Crystal record: Hf3Ta3BC5 (Cm)

The starting structure is that of HfC (Fm-3m), with 1/2 of the Hf replaced by Ta and 1/6 of the C replaced by B in one ordered arrangement.

The geometry is from PBEsol (420 eV cutoff) under symmetry constraints. Values from the machine-learned potential PET-OMAD-S follow a separate relaxation.

Computing times, on virtual CPUs of a shared Intel Xeon (Granite Rapids) server
Method | k-points | One run
PBEsol | 10×5×5 | 1.7 min on 4 CPUs
r2SCAN | 10×5×5 | 12 min on 1 CPU
PET-OMAD-S | n/a | under 1 s on 1 CPU
One run is the wall time to compute the 12-atom cell from scratch, at fixed geometry with those k-points, plus any analysis of its bands, orbitals and charges, which differs between methods.

The density of states is a broadened average over interpolated bands, and can be 20% or more from the value at the Fermi level itself. The formation energy's elemental references include diamond-cubic C. The k-mesh alone can make changes of about 3% in the density of states, so its trend here is hardly resolved.

{"space_group": "Cm (No. 8)", "abc_angstrom": [13.985, 3.204, 6.433], "angles": [90, 103.26, 90], "sites": [["B", "2a", 0.8363, 0, 0.925], ["C", "2a", 0.8304, 0, 0.4088], ["C", "2a", 0.1664, 0, 0.0898], ["C", "2a", 0.1656, 0, 0.5745], ["C", "2a", 0.5009, 0, 0.7576], ["C", "2a", 0.5004, 0, 0.2455], ["Hf", "2a", 0.9997, 0, 0.4991], ["Hf", "2a", 0.333, 0, 0.6614], ["Hf", "2a", 0.6659, 0, 0.8334], ["Ta", "2a", 0.0026, 0, 0.0026], ["Ta", "2a", 0.3337, 0, 0.1704], ["Ta", "2a", 0.6649, 0, 0.332]]}

At 0 K, PET-OMAD-S finds no imaginary vibration in a supercell of 24 atoms.

Method | Formation energy (eV/atom) | Bulk modulus (GPa) | Density of states within 0.4 eV of E_F (states/eV per atom)
PBEsol | −0.837 | n/a | 0.27
PET-OMAD-S | −0.852 | 257 | n/a